Relaxed structures: HfZr2TiS8

In HfZr2TiS8, one Ti atom in 4 was replaced by V or In. All runs used one cell of 48 atoms, in which the atoms and the lattice relaxed.

HfZr2TiS8 (P3m1), relaxed in r2SCAN+D3(BJ):
{"group": "P3m1", "cell": {"a": 3.603, "c": 23.237}, "sites": [["Hf", "1a", 0, 0, 0.9963], ["S", "1b", "1/3", "2/3", 0.1867], ["S", "1b", "1/3", "2/3", 0.4403], ["S", "1b", "1/3", "2/3", 0.693], ["S", "1b", "1/3", "2/3", 0.934], ["S", "1c", "2/3", "1/3", 0.0587], ["S", "1c", "2/3", "1/3", 0.3135], ["S", "1c", "2/3", "1/3", 0.567], ["S", "1c", "2/3", "1/3", 0.8068], ["Ti", "1a", 0, 0, 0.7499], ["Zr", "1a", 0, 0, 0.2501], ["Zr", "1a", 0, 0, 0.5037]]}

HfZr2TiS8 (P3m1), relaxed in rVV10:
{"group": "P3m1", "cell": {"a": 3.638, "c": 23.192}, "sites": [["Hf", "1a", 0, 0, 0.0035], ["S", "1b", "1/3", "2/3", 0.0668], ["S", "1b", "1/3", "2/3", 0.3077], ["S", "1b", "1/3", "2/3", 0.5607], ["S", "1b", "1/3", "2/3", 0.8143], ["S", "1c", "2/3", "1/3", 0.1922], ["S", "1c", "2/3", "1/3", 0.4322], ["S", "1c", "2/3", "1/3", 0.6859], ["S", "1c", "2/3", "1/3", 0.9402], ["Ti", "1a", 0, 0, 0.25], ["Zr", "1a", 0, 0, 0.4965], ["Zr", "1a", 0, 0, 0.7501]]}

HfZr2TiS8 (P3m1), relaxed in r2SCAN+D3(BJ)-ATM:
{"group": "P3m1", "cell": {"a": 3.607, "c": 23.388}, "sites": [["Hf", "1a", 0, 0, 0.9964], ["S", "1b", "1/3", "2/3", 0.1872], ["S", "1b", "1/3", "2/3", 0.4407], ["S", "1b", "1/3", "2/3", 0.6934], ["S", "1b", "1/3", "2/3", 0.9345], ["S", "1c", "2/3", "1/3", 0.0583], ["S", "1c", "2/3", "1/3", 0.313], ["S", "1c", "2/3", "1/3", 0.5666], ["S", "1c", "2/3", "1/3", 0.8064], ["Ti", "1a", 0, 0, 0.7499], ["Zr", "1a", 0, 0, 0.2501], ["Zr", "1a", 0, 0, 0.5036]]}

HfZr2TiS8 (P3m1), relaxed in HSE06+D3(BJ):
{"group": "P3m1", "cell": {"a": 3.556, "c": 22.446}, "sites": [["Hf", "1a", 0, 0, 0.9965], ["S", "1b", "1/3", "2/3", 0.1846], ["S", "1b", "1/3", "2/3", 0.4377], ["S", "1b", "1/3", "2/3", 0.6909], ["S", "1b", "1/3", "2/3", 0.9314], ["S", "1c", "2/3", "1/3", 0.0616], ["S", "1c", "2/3", "1/3", 0.316], ["S", "1c", "2/3", "1/3", 0.5692], ["S", "1c", "2/3", "1/3", 0.8086], ["Ti", "1a", 0, 0, 0.7497], ["Zr", "1a", 0, 0, 0.2503], ["Zr", "1a", 0, 0, 0.5034]]}

V substituting for Ti in HfZr2TiS8 (P3m1), 1 in 4, spin-polarized, relaxed in r2SCAN+D3(BJ):
{"group": "P3m1", "cell": {"a": 7.201, "c": 23.193}, "sites": [["Hf", "1a", 0, 0, 0.9961], ["Hf", "3d", 0, 0.5, 0.9961], ["S", "1b", "1/3", "2/3", 0.0586], ["S", "1b", "1/3", "2/3", 0.3137], ["S", "1b", "1/3", "2/3", 0.5678], ["S", "1b", "1/3", "2/3", 0.806], ["S", "1c", "2/3", "1/3", 0.1866], ["S", "1c", "2/3", "1/3", 0.4407], ["S", "1c", "2/3", "1/3", 0.6926], ["S", "1c", "2/3", "1/3", 0.9336], ["S", "3d", 0.1653, 0.3306, 0.6934], ["S", "3d", 0.1667, 0.3333, 0.1867], ["S", "3d", 0.1667, 0.3334, 0.9337], ["S", "3d", 0.1669, 0.3337, 0.4406], ["S", "3d", 0.3281, 0.1641, 0.8061], ["S", "3d", 0.333, 0.1665, 0.5676], ["S", "3d", 0.3333, 0.1667, 0.0586], ["S", "3d", 0.3334, 0.1667, 0.3137], ["Ti", "3d", 0.5046, 0.0092, 0.7526], ["V", "1a", 0, 0, 0.7403], ["Zr", "1a", 0, 0, 0.2502], ["Zr", "1a", 0, 0, 0.5039], ["Zr", "3d", 0, 0.5, 0.2502], ["Zr", "3d", 0.5, 0, 0.5042]]}

V substituting for Ti in HfZr2TiS8 (P3m1), 1 in 4, spin-polarized, relaxed in rVV10:
{"group": "P3m1", "cell": {"a": 7.273, "c": 23.163}, "sites": [["Hf", "1a", 0, 0, 0.9962], ["Hf", "3d", 0, 0.5, 0.9963], ["S", "1b", "1/3", "2/3", 0.0597], ["S", "1b", "1/3", "2/3", 0.3143], ["S", "1b", "1/3", "2/3", 0.5685], ["S", "1b", "1/3", "2/3", 0.8064], ["S", "1c", "2/3", "1/3", 0.1857], ["S", "1c", "2/3", "1/3", 0.4397], ["S", "1c", "2/3", "1/3", 0.6919], ["S", "1c", "2/3", "1/3", 0.9328], ["S", "3d", 0.1645, 0.3291, 0.6926], ["S", "3d", 0.1666, 0.3333, 0.1857], ["S", "3d", 0.1667, 0.3335, 0.9329], ["S", "3d", 0.1669, 0.3339, 0.4396], ["S", "3d", 0.3282, 0.1641, 0.8073], ["S", "3d", 0.3329, 0.1665, 0.5682], ["S", "3d", 0.3333, 0.1666, 0.0597], ["S", "3d", 0.3334, 0.1667, 0.3143], ["Ti", "3d", 0.5058, 0.0116, 0.7536], ["V", "1a", 0, 0, 0.7386], ["Zr", "1a", 0, 0, 0.2501], ["Zr", "1a", 0, 0, 0.5037], ["Zr", "3d", 0, 0.5, 0.25], ["Zr", "3d", 0.5, 0.0001, 0.504]]}

V substituting for Ti in HfZr2TiS8 (P3m1), 1 in 4, spin-polarized, relaxed in r2SCAN+D3(BJ)-ATM:
{"group": "P3m1", "cell": {"a": 7.21, "c": 23.351}, "sites": [["Hf", "1a", 0, 0, 0.9961], ["Hf", "3d", 0, 0.5, 0.9961], ["S", "1b", "1/3", "2/3", 0.0581], ["S", "1b", "1/3", "2/3", 0.3132], ["S", "1b", "1/3", "2/3", 0.5673], ["S", "1b", "1/3", "2/3", 0.8055], ["S", "1c", "2/3", "1/3", 0.1871], ["S", "1c", "2/3", "1/3", 0.4411], ["S", "1c", "2/3", "1/3", 0.693], ["S", "1c", "2/3", "1/3", 0.9341], ["S", "3d", 0.1653, 0.3307, 0.6938], ["S", "3d", 0.1667, 0.3333, 0.1871], ["S", "3d", 0.1667, 0.3334, 0.9341], ["S", "3d", 0.1669, 0.3337, 0.441], ["S", "3d", 0.3281, 0.1641, 0.8057], ["S", "3d", 0.333, 0.1665, 0.5671], ["S", "3d", 0.3333, 0.1667, 0.0581], ["S", "3d", 0.3334, 0.1667, 0.3132], ["Ti", "3d", 0.5047, 0.0095, 0.7527], ["V", "1a", 0, 0, 0.7402], ["Zr", "1a", 0, 0, 0.2502], ["Zr", "1a", 0, 0, 0.5039], ["Zr", "3d", 0, 0.5, 0.2502], ["Zr", "3d", 0.5, 0.0001, 0.5041]]}

In substituting for Ti in HfZr2TiS8 (P3m1), 1 in 4, relaxed in r2SCAN+D3(BJ):
{"group": "P3m1", "cell": {"a": 7.261, "c": 22.951}, "sites": [["Hf", "1a", 0, 0, 0.995], ["Hf", "3d", 0.5, 0, 0.9954], ["In", "1a", 0, 0, 0.7497], ["S", "1b", "1/3", "2/3", 0.0581], ["S", "1b", "1/3", "2/3", 0.3136], ["S", "1b", "1/3", "2/3", 0.5677], ["S", "1b", "1/3", "2/3", 0.8078], ["S", "1c", "2/3", "1/3", 0.1865], ["S", "1c", "2/3", "1/3", 0.4409], ["S", "1c", "2/3", "1/3", 0.6921], ["S", "1c", "2/3", "1/3", 0.9334], ["S", "3d", 0.1663, 0.3327, 0.4411], ["S", "3d", 0.1667, 0.3333, 0.1865], ["S", "3d", 0.1669, 0.3338, 0.9328], ["S", "3d", 0.1768, 0.3535, 0.6912], ["S", "3d", 0.3327, 0.1664, 0.0579], ["S", "3d", "1/3", "1/6", 0.3136], ["S", "3d", 0.3339, 0.1669, 0.5683], ["S", "3d", 0.3532, 0.1766, 0.8086], ["Ti", "3d", 0.5, 0.0001, 0.7499], ["Zr", "1a", 0, 0, 0.2501], ["Zr", "1a", 0, 0, 0.5051], ["Zr", "3d", 0, 0.5, 0.2501], ["Zr", "3d", 0, 0.5, 0.5046]]}

In substituting for Ti in HfZr2TiS8 (P3m1), 1 in 4, relaxed in rVV10:
{"group": "P3m1", "cell": {"a": 7.334, "c": 22.961}, "sites": [["Hf", "1a", 0, 0, 0.9953], ["Hf", "3d", 0, 0.5, 0.9958], ["In", "1a", 0, 0, 0.7496], ["S", "1b", "1/3", "2/3", 0.0593], ["S", "1b", "1/3", "2/3", 0.3142], ["S", "1b", "1/3", "2/3", 0.568], ["S", "1b", "1/3", "2/3", 0.8088], ["S", "1c", "2/3", "1/3", 0.1857], ["S", "1c", "2/3", "1/3", 0.4398], ["S", "1c", "2/3", "1/3", 0.6913], ["S", "1c", "2/3", "1/3", 0.9329], ["S", "3d", 0.1662, 0.3325, 0.4401], ["S", "3d", "1/6", 0.3333, 0.1857], ["S", "3d", 0.167, 0.3339, 0.9323], ["S", "3d", 0.1778, 0.3556, 0.6902], ["S", "3d", 0.3326, 0.1663, 0.0591], ["S", "3d", 0.3333, 0.1667, 0.3142], ["S", "3d", 0.3341, 0.167, 0.5687], ["S", "3d", 0.355, 0.1775, 0.8097], ["Ti", "3d", 0.5001, 0.0002, 0.7501], ["Zr", "1a", 0, 0, 0.2499], ["Zr", "1a", 0, 0, 0.5049], ["Zr", "3d", 0, 0.5, 0.2499], ["Zr", "3d", 0, 0.5, 0.5042]]}

In substituting for Ti in HfZr2TiS8 (P3m1), 1 in 4, relaxed in r2SCAN+D3(BJ)-ATM:
{"group": "P3m1", "cell": {"a": 7.27, "c": 23.103}, "sites": [["Hf", "1a", 0, 0, 0.9949], ["Hf", "3d", 0.5, 0, 0.9953], ["In", "1a", 0, 0, 0.7497], ["S", "1b", "1/3", "2/3", 0.0575], ["S", "1b", "1/3", "2/3", 0.3132], ["S", "1b", "1/3", "2/3", 0.5675], ["S", "1b", "1/3", "2/3", 0.8074], ["S", "1c", "2/3", "1/3", 0.187], ["S", "1c", "2/3", "1/3", 0.4415], ["S", "1c", "2/3", "1/3", 0.6925], ["S", "1c", "2/3", "1/3", 0.9336], ["S", "3d", 0.1663, 0.3327, 0.4417], ["S", "3d", 0.1667, 0.3333, 0.187], ["S", "3d", 0.1669, 0.3338, 0.9331], ["S", "3d", 0.1768, 0.3536, 0.6916], ["S", "3d", 0.3328, 0.1664, 0.0573], ["S", "3d", 0.3333, 0.1667, 0.3132], ["S", "3d", 0.3339, 0.1669, 0.568], ["S", "3d", 0.3533, 0.1766, 0.8082], ["Ti", "3d", 0.5, 0.0001, 0.75], ["Zr", "1a", 0, 0, 0.2501], ["Zr", "1a", 0, 0, 0.5052], ["Zr", "3d", 0, 0.5, 0.2501], ["Zr", "3d", 0, 0.5, 0.5047]]}
